Crystal record: MgZnSnGeO6 (R3)

MgZnSnGeO6 was modelled from MgZnSn2O6 (R3; itself made from ZnSnO3 by substitution) by replacing 50% of the Sn by Ge in an ordered pattern.

Method
The geometry is from PBEsol (VASP, 520 eV cutoff) under symmetry constraints. Single-point runs followed with the hybrid PBE0@PBE (GPAW). Values from the machine-learned potential SevenNet-0 follow a separate relaxation.

Computing times, on virtual CPUs of a shared server
Method | k-points | One run
PBEsol (VASP) | 6×6×6 | not given
mBJ (VASP) | 6×6×6 | not given
PBE0@PBE (GPAW) | 3×3×3 | 2 min on 2 CPUs
SevenNet-0 | n/a | under 1 s on 1 CPU
One run is the wall time to compute the 10-atom cell from scratch, at fixed geometry with those k-points, plus any analysis of its bands, orbitals and charges, which differs between methods.

In PBEsol, the valence edge lies off the points of symmetry and was only roughly located, which at times puts the hole mass 10% or more off.

Structure
The crystal is trigonal (R3). Its primitive cell in fractional coordinates:
a, b, c = 5.504, 5.504, 5.504 Å; α, β, γ = 55.82°, 55.82°, 55.82°
O 0.058 0.4222 0.7847
O 0.7847 0.058 0.4222
O 0.4222 0.7847 0.058
O 0.9606 0.5375 0.2446
O 0.5375 0.2446 0.9606
O 0.2446 0.9606 0.5375
Mg 0.3592 0.3592 0.3592
Zn 0.6321 0.6321 0.6321
Ge 0.1519 0.1519 0.1519
Sn 0.8492 0.8492 0.8492

Properties
Property | Method and value
Band gap (eV) | PBEsol gives 2.31, PBE0@PBE gives 4.91
Formation energy (eV/atom) | PBEsol gives −1.936, SevenNet-0 gives −1.852
Volume per atom (Å³) | PBEsol gives 10.65, SevenNet-0 gives 11.05
Bulk modulus (GPa) | SevenNet-0 gives 141
Harmonic-mean electron mass (m_e) | PBEsol gives 0.249
Harmonic-mean hole mass (m_e) | PBEsol gives 2.34

In PBEsol the gap is indirect; the valence edge is mainly O p.

Stability
At 0 K, SevenNet-0 finds no imaginary vibration in a supercell of 80 atoms. Its PBEsol energy of mixing from MgZnSn2O6 and MgZnGe2O6 in the R3 structure is +8 meV/atom.